NbNi2Cu3Al2 (P3m1)

NbNi2Cu3Al2 was modelled from NbIr2Cu3Al2 (P3m1; itself made from IrAl3 by substitution) by replacing Ir by Ni.

Structure relaxed by r2SCAN in the program VASP. Relaxed separately: the machine-learned potential SevenNet-0.

Computing times, on virtual CPUs of a shared Intel Xeon server
Method | k-points | One run
r2SCAN (VASP) | 11×11×5 | not given
r2SCAN (GPAW) | 11×11×5 | 5.1 min on 8 CPUs
TM (VASP) | 11×11×5 | not given
SevenNet-0 | n/a | under 1 s on 1 CPU
One run is the wall time to compute the 8-atom cell from scratch, at fixed geometry with those k-points, plus any analysis of its bands, orbitals and charges, which differs between methods.

The properties listed below are for a state with no moment on Ni. The density of states is a broadened average over interpolated bands, and can be 20% or more from the value at the Fermi level itself.

Trigonal, P3m1 (No. 156), with a = 4.024 Å, c = 7.540 Å
Al 1c (2/3, 1/3, 0.743), 1b (1/3, 2/3, 0.434)
Cu 1c (2/3, 1/3, 0.319), 1a (0, 0, 0.563), 1a (0, 0, 0.893)
Nb 1b (1/3, 2/3, 0.080)
Ni 1a (0, 0, 0.222), 1b (1/3, 2/3, 0.747)

Method | Formation energy (eV/atom) | Volume per atom (Å³) | Bulk modulus (GPa) | Density of states at E_F (states/eV per atom)
r2SCAN | −0.183 | 13.22 | n/a | 0.48
SevenNet-0 | −0.231 | 13.48 | 149 | n/a

It has no band gap in r2SCAN.

At 0 K, SevenNet-0 finds no imaginary vibration in a supercell of 32 atoms.